Relaxed structures from a DFT study of Mg on B's site in BP (F-43m)

They can include metastable forms and reference structures, such as a clean host or a free molecule. Learned potentials proposed many of the starting structures, and made any amorphous part.

A periodic cell (B26MgP27, charge -1), relaxed in HSE06:
54
Lattice="-6.8043 0 6.8043 0 6.8043 6.8043 -6.8043 6.8043 0" pbc="T T T"
Mg -6.805 6.805 0.024
B -6.805 4.506 2.303
B -9.103 6.804 2.306
B -4.505 6.807 2.306
B -6.802 9.104 2.303
P -3.401 3.403 3.395
P -5.672 5.674 3.394
P -7.935 7.937 3.394
B -9.071 4.537 4.542
B -4.538 4.539 4.54
B -6.804 6.806 4.541
B -9.07 9.071 4.54
B -4.536 9.073 4.542
P -5.67 3.4 5.666
P -7.938 5.671 5.667
P -3.397 5.672 5.666
P -10.21 7.939 5.666
P -5.669 7.94 5.667
P -7.937 10.211 5.666
B -6.802 4.538 6.809
B -9.072 6.807 6.809
B -4.535 6.804 6.809
B -11.308 9.108 6.811
B -6.805 9.073 6.809
B -9.104 11.306 6.811
P -7.935 3.399 7.931
P -10.211 5.674 7.932
P -5.668 5.67 7.937
P -7.939 7.94 7.937
P -3.396 7.937 7.932
P -10.206 10.207 7.908
P -5.673 10.212 7.931
P -12.314 8.1 8.094
P -8.098 12.314 8.095
B -9.068 4.54 9.07
B -6.804 6.806 9.076
B -9.072 9.074 9.078
B -4.539 9.07 9.07
B -11.339 11.341 9.078
P -7.937 5.672 10.205
P -10.203 7.917 10.207
P -5.67 7.939 10.205
P -12.495 10.21 10.206
P -7.916 10.205 10.206
P -10.208 12.498 10.207
B -9.099 6.818 11.316
B -6.815 9.101 11.318
B -13.596 11.314 11.318
B -11.313 13.597 11.317
P -8.088 8.091 12.318
P -12.324 12.325 12.319
P -10.206 10.208 12.487
B -9.096 9.099 13.6
B -11.316 11.316 13.6

A periodic cell (B26MgP27, charge +3), relaxed in HSE06:
54
Lattice="-6.8043 0 6.8043 0 6.8043 6.8043 -6.8043 6.8043 0" pbc="T T T"
B -2.284 2.282 0.004
B -4.521 4.522 0.005
Mg -6.812 6.814 0.089
B -2.283 0.043 2.267
B -4.533 2.271 2.262
B -0.034 2.285 2.271
B -6.767 4.517 2.27
B -2.268 4.531 2.262
B -4.519 6.757 2.267
P -3.401 3.401 3.388
P -5.673 5.673 3.416
P -7.933 7.933 3.416
B -4.525 0.039 4.507
B -6.776 2.278 4.505
B -2.27 2.273 4.527
B -9.072 4.534 4.538
B -4.532 4.528 4.527
B -0.025 4.526 4.507
B -6.803 6.803 4.535
B -2.278 6.761 4.506
P -5.679 3.418 5.66
P -7.936 5.671 5.66
P -3.421 5.676 5.66
P -10.186 7.93 5.66
P -5.671 7.936 5.66
P -7.928 10.188 5.66
B -4.52 2.281 6.748
B -2.281 4.52 6.748
B -6.805 4.542 6.796
B -9.064 6.801 6.796
B -4.543 6.805 6.795
B -6.801 9.064 6.796
P -7.937 3.419 7.917
P -10.184 5.665 7.917
P -5.677 5.677 7.918
P -7.93 7.929 7.918
P -3.422 7.941 7.917
P -5.668 10.187 7.918
P -10.206 10.206 7.973
P -12.209 8.197 8.206
P -8.198 12.212 8.204
B -4.552 4.549 9.062
B -6.803 6.803 9.057
B -9.055 9.058 9.061
P -7.933 5.669 10.174
P -5.673 7.937 10.174
P -10.189 7.957 10.215
P -12.466 10.218 10.213
P -7.947 10.194 10.212
P -10.223 12.456 10.216
B -11.34 9.075 11.342
P -8.123 8.124 12.278
P -12.299 12.298 12.29
P -10.207 10.208 12.484

A periodic cell (B26MgP27, charge +2, net moment 1 μB), relaxed in HSE06:
54
Lattice="-6.8043 0 6.8043 0 6.8043 6.8043 -6.8043 6.8043 0" pbc="T T T"
Mg -6.805 6.804 0.124
B -2.296 0.027 2.275
B -6.782 4.506 2.275
B -4.506 6.776 2.275
P -3.401 3.401 3.383
P -5.675 5.675 3.403
P -7.932 7.932 3.403
B -4.524 0.021 4.506
B -2.268 2.27 4.52
B -4.535 4.533 4.52
B -6.804 6.804 4.531
B -2.279 6.782 4.506
P -5.679 3.418 5.653
P -7.937 5.67 5.657
P -3.418 5.678 5.653
P -10.189 7.929 5.653
P -5.67 7.937 5.657
P -7.928 10.19 5.653
B -4.519 2.283 6.737
B -2.283 4.52 6.736
B -6.805 4.543 6.795
B -9.065 6.802 6.795
B -4.542 6.805 6.795
B -6.802 9.065 6.795
P -7.939 3.414 7.916
P -10.192 5.666 7.915
P -5.675 5.676 7.921
P -7.932 7.931 7.921
P -3.415 7.941 7.915
P -5.668 10.193 7.916
P -10.206 10.206 7.976
P -12.214 8.197 8.184
P -8.198 12.214 8.184
B -6.825 2.297 9.079
B -9.071 4.535 9.063
B -4.553 4.551 9.069
B -6.804 6.804 9.06
B -9.055 9.056 9.069
B -4.537 9.072 9.063
P -7.934 5.67 10.183
P -10.188 7.939 10.22
P -5.673 7.937 10.183
P -12.478 10.22 10.218
P -7.934 10.192 10.218
P -10.223 12.473 10.221
B -6.816 4.523 11.31
B -11.337 9.075 11.338
B -6.79 9.084 11.31
B -9.074 11.337 11.338
P -8.086 8.088 12.319
P -12.327 12.324 12.32
P -10.206 10.206 12.485
B -9.092 9.092 13.599
B -11.32 11.32 13.599

A periodic cell (B26MgP27, charge +1), relaxed in DD-RSH-CAM:
54
Lattice="-6.8043 0 6.8043 0 6.8043 6.8043 -6.8043 6.8043 0" pbc="T T T"
Mg -6.806 6.803 0.146
P -3.401 3.401 3.38
P -5.675 5.676 3.393
P -7.932 7.931 3.393
B -2.266 2.268 4.517
B -4.537 4.535 4.517
B -6.803 6.804 4.527
P -5.68 3.414 5.647
P -3.415 5.681 5.646
P -10.192 7.926 5.646
P -7.926 10.193 5.647
P -7.937 5.67 5.655
P -5.67 7.937 5.655
B -4.522 2.28 6.729
B -2.28 4.523 6.728
B -6.804 4.541 6.794
B -9.066 6.802 6.795
B -4.541 6.805 6.795
B -6.803 9.066 6.794
P -7.94 3.408 7.913
P -10.199 5.665 7.914
P -5.674 5.675 7.923
P -7.933 7.932 7.922
P -3.408 7.943 7.913
P -5.667 10.2 7.913
P -10.206 10.206 7.976
P -12.22 8.189 8.167
P -8.192 12.221 8.168
B -6.813 2.305 9.084
B -9.068 4.538 9.06
B -4.553 4.553 9.075
B -11.301 6.79 9.086
B -6.803 6.804 9.064
B -2.306 6.818 9.086
B -9.054 9.054 9.075
B -4.539 9.07 9.06
B -6.794 11.302 9.084
P -7.934 5.671 10.192
P -10.187 7.924 10.224
P -5.673 7.937 10.192
P -12.489 10.221 10.222
P -7.922 10.19 10.222
P -10.224 12.488 10.224
B -6.801 4.523 11.311
B -9.084 6.801 11.31
B -4.523 6.807 11.311
B -11.337 9.075 11.335
B -6.806 9.085 11.311
B -9.075 11.337 11.336
P -8.058 8.061 12.352
P -12.354 12.352 12.353
P -10.206 10.206 12.484
B -9.095 9.096 13.584
B -11.316 11.316 13.584

A periodic cell (B26MgP27, net moment 1 μB), relaxed in DD-RSH-CAM:
54
Lattice="-6.8043 0 6.8043 0 6.8043 6.8043 -6.8043 6.8043 0" pbc="T T T"
Mg -6.798 6.802 0.051
B -2.297 0.012 2.292
B -6.789 4.502 2.29
P -3.397 3.402 3.382
P -5.667 5.673 3.392
P -7.931 7.936 3.392
B -2.263 2.269 4.527
B -4.531 4.536 4.527
B -6.799 6.804 4.531
P -3.399 5.678 5.65
P -5.673 3.405 5.651
P -7.934 5.67 5.655
P -10.198 7.931 5.65
P -5.664 7.939 5.655
P -7.925 10.203 5.651
B -4.51 2.291 6.766
B -6.799 4.539 6.796
B -2.283 4.514 6.766
B -9.065 6.804 6.797
B -4.532 6.805 6.797
B -6.799 9.07 6.797
P -7.934 3.403 7.915
P -10.201 5.668 7.916
P -5.666 5.672 7.923
P -7.932 7.936 7.923
P -3.397 7.941 7.916
P -10.201 10.207 7.928
P -5.664 10.206 7.915
P -12.276 8.132 8.129
P -8.128 12.28 8.131
B -6.808 2.303 9.094
B -9.064 4.539 9.061
B -4.538 4.543 9.068
B -11.3 6.793 9.097
B -6.799 6.804 9.064
B -9.06 9.066 9.068
B -4.534 9.07 9.061
P -7.931 5.671 10.191
P -10.192 7.921 10.205
P -5.667 7.937 10.191
P -12.487 10.214 10.203
P -7.915 10.199 10.204
P -10.21 12.493 10.205
B -6.791 4.514 11.306
B -9.089 6.81 11.305
B -4.509 6.799 11.304
B -11.334 9.073 11.335
B -6.806 9.095 11.306
B -9.068 11.34 11.335
P -8.074 8.081 12.322
P -12.326 12.33 12.32
P -10.201 10.206 12.477
B -9.091 9.099 13.587
B -11.31 11.314 13.586

A periodic cell (B26MgP27, charge -1), relaxed in DD-RSH-CAM:
54
Lattice="-6.8043 0 6.8043 0 6.8043 6.8043 -6.8043 6.8043 0" pbc="T T T"
Mg -6.805 6.805 0.024
B -6.805 4.506 2.304
B -9.102 6.804 2.306
B -4.505 6.806 2.306
B -6.802 9.104 2.304
P -3.401 3.403 3.394
P -5.672 5.674 3.394
P -7.935 7.937 3.394
B -9.071 4.538 4.543
B -4.537 4.539 4.54
B -6.804 6.806 4.542
B -9.07 9.071 4.54
B -4.536 9.073 4.543
P -5.671 3.4 5.666
P -7.938 5.671 5.667
P -3.397 5.672 5.665
P -10.21 7.939 5.665
P -5.669 7.94 5.667
P -7.937 10.211 5.666
B -6.802 4.538 6.809
B -9.072 6.807 6.809
B -4.535 6.804 6.809
B -11.308 9.108 6.811
B -6.806 9.073 6.809
B -9.104 11.306 6.811
P -7.935 3.398 7.93
P -10.212 5.674 7.931
P -5.668 5.671 7.937
P -7.939 7.94 7.937
P -3.395 7.937 7.931
P -10.206 10.207 7.907
P -5.673 10.212 7.93
P -12.315 8.1 8.094
P -8.097 12.315 8.095
B -9.068 4.541 9.07
B -6.804 6.806 9.076
B -9.072 9.074 9.079
B -4.539 9.07 9.07
B -11.339 11.341 9.079
P -7.937 5.672 10.205
P -10.203 7.917 10.207
P -5.67 7.939 10.205
P -12.496 10.211 10.206
P -7.916 10.204 10.206
P -10.208 12.498 10.207
B -9.098 6.818 11.317
B -6.816 9.101 11.319
B -13.596 11.314 11.319
B -11.313 13.597 11.317
P -8.087 8.09 12.318
P -12.325 12.325 12.319
P -10.206 10.208 12.487
B -9.095 9.099 13.6
B -11.316 11.316 13.6

A periodic cell (B26MgP27, charge +3), relaxed in DD-RSH-CAM:
54
Lattice="-6.8043 0 6.8043 0 6.8043 6.8043 -6.8043 6.8043 0" pbc="T T T"
B -2.284 2.283 0.005
B -4.521 4.522 0.006
Mg -6.812 6.814 0.088
B -2.283 0.044 2.268
B -4.533 2.271 2.262
B -0.035 2.285 2.271
B -6.766 4.517 2.271
B -2.268 4.531 2.262
B -4.518 6.756 2.268
P -3.401 3.401 3.389
P -5.673 5.673 3.416
P -7.933 7.933 3.415
B -4.526 0.04 4.508
B -6.776 2.277 4.505
B -2.27 2.273 4.527
B -9.072 4.534 4.538
B -4.532 4.528 4.527
B -0.025 4.526 4.507
B -6.803 6.803 4.534
B -2.277 6.76 4.506
B -4.536 9.074 4.538
P -5.679 3.418 5.661
P -7.936 5.671 5.66
P -3.421 5.676 5.66
P -10.186 7.93 5.66
P -5.671 7.935 5.659
P -7.928 10.188 5.66
B -4.52 2.281 6.747
B -2.281 4.52 6.747
B -6.805 4.542 6.796
B -9.064 6.801 6.796
B -4.543 6.805 6.795
B -6.801 9.064 6.796
P -7.937 3.42 7.917
P -10.184 5.665 7.917
P -5.677 5.677 7.918
P -7.929 7.929 7.918
P -3.422 7.941 7.917
P -5.668 10.187 7.918
P -10.206 10.206 7.972
P -12.212 8.195 8.204
P -8.196 12.214 8.203
B -4.552 4.549 9.061
B -6.803 6.803 9.057
B -9.054 9.058 9.061
P -7.932 5.669 10.174
P -5.673 7.937 10.174
P -10.189 7.957 10.215
P -12.466 10.218 10.213
P -7.946 10.194 10.212
P -10.223 12.456 10.216
P -8.123 8.124 12.278
P -12.299 12.297 12.291
P -10.207 10.208 12.485

A periodic cell (B26MgP27, charge +2, net moment 1 μB), relaxed in DD-RSH-CAM:
54
Lattice="-6.8043 0 6.8043 0 6.8043 6.8043 -6.8043 6.8043 0" pbc="T T T"
Mg -6.805 6.804 0.124
B -2.297 0.028 2.275
B -0.021 2.297 2.276
B -6.781 4.506 2.276
B -4.506 6.775 2.275
P -3.401 3.401 3.384
P -5.675 5.675 3.403
P -7.932 7.932 3.403
B -4.524 0.022 4.506
B -2.268 2.27 4.52
B -4.535 4.532 4.52
B -6.804 6.804 4.531
B -2.279 6.781 4.506
P -5.679 3.417 5.653
P -7.937 5.67 5.657
P -3.418 5.679 5.653
P -10.189 7.929 5.653
P -5.67 7.937 5.657
P -7.928 10.19 5.653
B -4.519 2.283 6.736
B -2.283 4.52 6.736
B -6.805 4.543 6.795
B -9.065 6.802 6.795
B -4.542 6.805 6.795
B -6.802 9.065 6.795
P -7.939 3.414 7.916
P -10.192 5.666 7.915
P -5.675 5.676 7.921
P -7.932 7.931 7.921
P -3.415 7.941 7.915
P -5.669 10.193 7.916
P -10.206 10.206 7.975
P -12.216 8.195 8.183
P -8.196 12.216 8.183
B -9.071 4.535 9.063
B -4.553 4.552 9.069
B -6.804 6.804 9.06
B -9.054 9.056 9.069
B -4.536 9.072 9.063
P -7.934 5.67 10.183
P -10.188 7.938 10.221
P -5.673 7.937 10.183
P -12.478 10.22 10.218
P -7.934 10.192 10.218
P -10.224 12.473 10.221
B -6.817 4.524 11.31
B -11.337 9.075 11.338
B -6.79 9.084 11.31
B -9.074 11.337 11.338
P -8.085 8.088 12.32
P -12.327 12.325 12.321
P -10.206 10.206 12.485
B -9.092 9.092 13.599
B -11.32 11.32 13.599
